Relaxed structures: LaGaO3

The amount of Ti in LaGaO3 was varied, by putting it in place of one Ga atom in cells of 40 and 20 atoms. In each cell the atoms and the lattice relaxed.

Ti substituting for Ga in LaGaO3 (R-3c), 12.5% Ti, spin-polarized, relaxed in HSE06:
{"group": "R-3", "cell": {"a": 11.1, "c": 13.299}, "sites": [["Ga", "3b", 0, 0, 0.5], ["Ga", "9d", 0, 0.5, 0.5], ["Ga", "9e", 0, 0.5, 0], ["La", "6c", 0, 0, 0.2471], ["La", "18f", 0.0043, 0.5022, 0.2509], ["O", "18f", 0.0028, 0.7185, 0.7464], ["O", "18f", 0.0034, 0.7856, 0.2467], ["O", "18f", 0.0492, 0.8778, 0.9174], ["O", "18f", 0.0551, 0.1669, 0.417], ["Ti", "3a", 0, 0, 0]]}

Ti substituting for Ga in LaGaO3 (R-3c), 12.5% Ti, spin-polarized, relaxed in PBEsol:
{"group": "R-3", "cell": {"a": 11.089, "c": 13.239}, "sites": [["Ga", "3b", 0, 0, 0.5], ["Ga", "9d", 0, 0.5, 0.5], ["Ga", "9e", 0, 0.5, 0], ["La", "6c", 0, 0, 0.2447], ["La", "18f", 0.0053, 0.5029, 0.2512], ["O", "18f", 0.0034, 0.7855, 0.2463], ["O", "18f", 0.0036, 0.7185, 0.7461], ["O", "18f", 0.0478, 0.8777, 0.918], ["O", "18f", 0.0558, 0.1674, 0.4173], ["Ti", "3a", 0, 0, 0]]}

Ti substituting for Ga in LaGaO3 (R-3c), 12.5% Ti, spin-polarized, relaxed in r2SCAN:
{"group": "R-3", "cell": {"a": 11.113, "c": 13.322}, "sites": [["Ga", "3b", 0, 0, 0.5], ["Ga", "9d", 0, 0.5, 0.5], ["Ga", "9e", 0, 0.5, 0], ["La", "6c", 0, 0, 0.2462], ["La", "18f", 0.0048, 0.5024, 0.251], ["O", "18f", 0.0029, 0.72, 0.7464], ["O", "18f", 0.0034, 0.784, 0.2466], ["O", "18f", 0.0505, 0.879, 0.9177], ["O", "18f", 0.057, 0.167, 0.417], ["Ti", "3a", 0, 0, 0]]}

Ti substituting for Ga in LaGaO3 (R-3c), 25% Ti, spin-polarized, relaxed in HSE06:
{"group": "P-1", "cell": {"a": 5.577, "b": 5.578, "c": 9.411, "alpha": 72.85, "beta": 72.77, "gamma": 60.02}, "sites": [["Ga", "1e", 0.5, 0.5, 0], ["Ga", "2i", 0.2504, 0.2493, 0.7508], ["La", "2i", 0.1247, 0.1255, 0.1252], ["La", "2i", 0.3745, 0.376, 0.3747], ["O", "2i", 0.0618, 0.1977, 0.6237], ["O", "2i", 0.1253, 0.557, 0.1249], ["O", "2i", 0.1998, 0.6161, 0.6244], ["O", "2i", 0.3065, 0.8744, 0.8752], ["O", "2i", 0.3807, 0.9412, 0.3746], ["O", "2i", 0.4432, 0.306, 0.8758], ["Ti", "1b", 0, 0, 0.5]]}

Ti substituting for Ga in LaGaO3 (R-3c), 25% Ti, spin-polarized, relaxed in PBEsol:
{"group": "P-1", "cell": {"a": 5.567, "b": 5.567, "c": 9.363, "alpha": 72.71, "beta": 72.71, "gamma": 60.0}, "sites": [["Ga", "1d", 0.5, 0, 0], ["Ga", "2i", 0.2494, 0.7494, 0.7517], ["La", "2i", 0.124, 0.6241, 0.1279], ["La", "2i", 0.3751, 0.8749, 0.3751], ["O", "2i", 0.0613, 0.6959, 0.6235], ["O", "2i", 0.1257, 0.0565, 0.1255], ["O", "2i", 0.1957, 0.1194, 0.6236], ["O", "2i", 0.3079, 0.374, 0.8743], ["O", "2i", 0.3808, 0.4384, 0.3767], ["O", "2i", 0.4438, 0.8075, 0.8745], ["Ti", "1g", 0, 0.5, 0.5]]}

Ti substituting for Ga in LaGaO3 (R-3c), 25% Ti, spin-polarized, relaxed in r2SCAN:
{"group": "P-1", "cell": {"a": 5.585, "b": 5.585, "c": 9.421, "alpha": 89.95, "beta": 72.77, "gamma": 60.01}, "sites": [["Ga", "1d", 0.5, 0, 0], ["Ga", "2i", 0.0014, 0.7491, 0.2485], ["La", "2i", 0.2505, 0.1244, 0.3748], ["La", "2i", 0.2508, 0.625, 0.8734], ["O", "2i", 0.1795, 0.8834, 0.6244], ["O", "2i", 0.185, 0.3739, 0.1253], ["O", "2i", 0.2432, 0.5627, 0.3754], ["O", "2i", 0.2505, 0.0602, 0.8749], ["O", "2i", 0.3119, 0.305, 0.6236], ["O", "2i", 0.3158, 0.8093, 0.1244], ["Ti", "1h", 0.5, 0.5, 0.5]]}
